Relaxed structures: Ga3Al2PSb4

A uniaxial stress strained Ga3Al2PSb4 along [11-20]. Positive strain is tensile. Indices refer to the conventional cell of the ordered crystal (R3m). The atoms and the rest of the lattice relaxed, so that the only stress is the imposed one.

Ga3Al2PSb4 (R3m), relaxed in PBEsol (VASP):
{"group": "R3m", "cell": {"a": 4.248, "c": 52.13}, "sites": [["Al", "3a", 0, 0, 0.8023], ["Al", "3a", 0, 0, 0.9979], ["Ga", "3a", 0, 0, 0.2046], ["Ga", "3a", 0, 0, 0.4001], ["Ga", "3a", 0, 0, 0.5955], ["P", "3a", 0, 0, 0.2498], ["Sb", "3a", 0, 0, 0.0491], ["Sb", "3a", 0, 0, 0.4508], ["Sb", "3a", 0, 0, 0.6464], ["Sb", "3a", 0, 0, 0.8534]]}

Ga3Al2PSb4 (R3m), -1.2% uniaxial strain along [11-20], relaxed in r2SCAN (VASP):
{"group": "Cm", "cell": {"a": 7.412, "b": 4.212, "c": 17.633, "beta": 98.3}, "sites": [["Al", "2a", 0.0028, 0, 0.0061], ["Al", "2a", 0.1985, 0, 0.5931], ["Ga", "2a", 0.1006, 0.5, 0.7995], ["Ga", "2a", 0.2964, 0.5, 0.3861], ["Ga", "2a", 0.404, 0, 0.213], ["P", "2a", 0.2499, 0.5, 0.2509], ["Sb", "2a", 0.0484, 0.5, 0.6478], ["Sb", "2a", 0.1462, 0, 0.4402], ["Sb", "2a", 0.3528, 0, 0.0603], ["Sb", "2a", 0.4503, 0.5, 0.853]]}

Ga3Al2PSb4 (R3m), -1.2% uniaxial strain along [11-20], relaxed in PBEsol (VASP):
{"group": "Cm", "cell": {"a": 7.389, "b": 4.197, "c": 17.596, "beta": 98.3}, "sites": [["Al", "2a", 0.0032, 0, 0.0062], ["Al", "2a", 0.1985, 0, 0.5927], ["Ga", "2a", 0.1007, 0.5, 0.7994], ["Ga", "2a", 0.296, 0.5, 0.3859], ["Ga", "2a", 0.4042, 0, 0.2135], ["P", "2a", 0.2496, 0.5, 0.2506], ["Sb", "2a", 0.0485, 0.5, 0.648], ["Sb", "2a", 0.1457, 0, 0.4399], ["Sb", "2a", 0.3532, 0, 0.061], ["Sb", "2a", 0.4504, 0.5, 0.853]]}

Ga3Al2PSb4 (R3m), -2.4% uniaxial strain along [11-20], relaxed in r2SCAN (VASP):
{"group": "Cm", "cell": {"a": 7.439, "b": 4.16, "c": 17.678, "beta": 98.54}, "sites": [["Al", "2a", 0.0038, 0, 0.006], ["Al", "2a", 0.1992, 0, 0.5928], ["Ga", "2a", 0.1016, 0.5, 0.7993], ["Ga", "2a", 0.2967, 0.5, 0.3859], ["Ga", "2a", 0.4037, 0, 0.213], ["P", "2a", 0.2495, 0.5, 0.251], ["Sb", "2a", 0.0478, 0.5, 0.648], ["Sb", "2a", 0.1453, 0, 0.4404], ["Sb", "2a", 0.3524, 0, 0.0606], ["Sb", "2a", 0.45, 0.5, 0.8532]]}

Ga3Al2PSb4 (R3m), -2.4% uniaxial strain along [11-20], relaxed in PBEsol (VASP):
{"group": "Cm", "cell": {"a": 7.417, "b": 4.146, "c": 17.643, "beta": 98.55}, "sites": [["Al", "2a", 0.0042, 0, 0.006], ["Al", "2a", 0.1993, 0, 0.5925], ["Ga", "2a", 0.1016, 0.5, 0.7992], ["Ga", "2a", 0.2965, 0.5, 0.3856], ["Ga", "2a", 0.4038, 0, 0.2134], ["P", "2a", 0.249, 0.5, 0.2507], ["Sb", "2a", 0.0479, 0.5, 0.6482], ["Sb", "2a", 0.145, 0, 0.4401], ["Sb", "2a", 0.353, 0, 0.0613], ["Sb", "2a", 0.4499, 0.5, 0.8532]]}

Ga3Al2PSb4 (R3m), -3.6% uniaxial strain along [11-20], relaxed in r2SCAN (VASP):
{"group": "Cm", "cell": {"a": 7.464, "b": 4.109, "c": 17.723, "beta": 98.77}, "sites": [["Al", "2a", 0.0047, 0, 0.0058], ["Al", "2a", 0.1999, 0, 0.5926], ["Ga", "2a", 0.1024, 0.5, 0.799], ["Ga", "2a", 0.2971, 0.5, 0.3857], ["Ga", "2a", 0.4032, 0, 0.2129], ["P", "2a", 0.2489, 0.5, 0.251], ["Sb", "2a", 0.0473, 0.5, 0.6481], ["Sb", "2a", 0.1446, 0, 0.4405], ["Sb", "2a", 0.3522, 0, 0.061], ["Sb", "2a", 0.4497, 0.5, 0.8534]]}

Ga3Al2PSb4 (R3m), -3.6% uniaxial strain along [11-20], relaxed in PBEsol (VASP):
{"group": "Cm", "cell": {"a": 7.444, "b": 4.095, "c": 17.691, "beta": 98.79}, "sites": [["Al", "2a", 0.0051, 0, 0.0058], ["Al", "2a", 0.1999, 0, 0.5922], ["Ga", "2a", 0.1025, 0.5, 0.799], ["Ga", "2a", 0.297, 0.5, 0.3854], ["Ga", "2a", 0.4033, 0, 0.2134], ["P", "2a", 0.2482, 0.5, 0.2508], ["Sb", "2a", 0.0473, 0.5, 0.6484], ["Sb", "2a", 0.1443, 0, 0.4402], ["Sb", "2a", 0.3526, 0, 0.0616], ["Sb", "2a", 0.4496, 0.5, 0.8533]]}

Ga3Al2PSb4 (R3m), -3.6% uniaxial strain along [11-20], other dimensions held, relaxed in r2SCAN (VASP):
{"group": "Cm", "cell": {"a": 7.383, "b": 4.109, "c": 17.59, "beta": 98.04}, "sites": [["Al", "2a", 0.005, 0, 0.0058], ["Al", "2a", 0.1996, 0, 0.5925], ["Ga", "2a", 0.1027, 0.5, 0.799], ["Ga", "2a", 0.2963, 0.5, 0.3856], ["Ga", "2a", 0.4041, 0, 0.2131], ["P", "2a", 0.2492, 0.5, 0.2508], ["Sb", "2a", 0.0471, 0.5, 0.6482], ["Sb", "2a", 0.1437, 0, 0.4405], ["Sb", "2a", 0.3525, 0, 0.0611], ["Sb", "2a", 0.4499, 0.5, 0.8534]]}

Ga3Al2PSb4 (R3m), -3.6% uniaxial strain along [11-20], other dimensions held, relaxed in PBEsol (VASP):
{"group": "Cm", "cell": {"a": 7.358, "b": 4.095, "c": 17.549, "beta": 98.03}, "sites": [["Al", "2a", 0.0057, 0, 0.0058], ["Al", "2a", 0.1998, 0, 0.5921], ["Ga", "2a", 0.1023, 0.5, 0.799], ["Ga", "2a", 0.2957, 0.5, 0.3852], ["Ga", "2a", 0.4046, 0, 0.2135], ["P", "2a", 0.2489, 0.5, 0.2505], ["Sb", "2a", 0.0472, 0.5, 0.6485], ["Sb", "2a", 0.143, 0, 0.4402], ["Sb", "2a", 0.3533, 0, 0.0618], ["Sb", "2a", 0.4494, 0.5, 0.8534]]}
